CdScAlO4 (R3m)

CdScAlO4 was built from CdInAlO4 (R3m; itself made from InGaZnO4 by substitution) by replacing In by Sc.

VASP relaxed the cell in PBEsol, with PBE PAW potentials (O, Al, Sc_sv, Cd), a 520 eV cutoff, Gaussian smearing of 0.02 eV. That geometry also served for SCAN (VASP). A copy was also relaxed with the machine-learned potential MACE-MPA-0.

Computing times, on virtual CPUs of a shared server
Method | k-points | One run
PBEsol (VASP) | 9×9×9 | 2.1 min on 1 CPU
SCAN (VASP) | 9×9×9 | 6.9 min on 1 CPU
MACE-MPA-0 | n/a | under 1 s on 1 CPU
One run is the wall time to compute the 7-atom cell from scratch, at fixed geometry with those k-points, plus any analysis of its bands, orbitals and charges, which differs between methods.

In PBEsol, the valence edge lies off the points of symmetry and was only roughly located, which at times puts the hole mass 10% or more off.

The crystal is trigonal (R3m). Its primitive cell in extended XYZ format, in Å:
7
Lattice="-1.6422 -2.8443 0 3.2844 0 0 1.6422 0.9481 8.8332" pbc="T T T"
O 3.284 0 8.079
O 0 -1.896 1.206
O 3.284 0 2.978
O 0 -1.896 4.908
Al 0 -1.896 3.075
Cd 3.284 0 5.947
Sc 3.284 0 0.307

Sc has 7 O at 2.10 to 2.67 Å; Al has 5 O at 1.83 to 1.90 Å; Cd has 4 O at 2.13 to 2.16 Å.

Property | PBEsol | MACE-MPA-0 | SCAN
Band gap (eV) | 2.12 | n/a | 2.57
Formation energy (eV/atom) | −2.661 | −2.731 | n/a
Volume per atom (Å³) | 11.79 | 12.14 | n/a
Bulk modulus (GPa) | n/a | 151 | n/a
Harmonic-mean electron mass (m_e) | 0.442 | n/a | 0.491
Harmonic-mean hole mass (m_e) | 2.55 | n/a | 2.67

In PBEsol the gap is indirect; the valence edge is mainly O p; the conduction edge is mainly O p, Cd s and O s.

At 0 K, MACE-MPA-0 finds no imaginary vibration in a supercell of 28 atoms.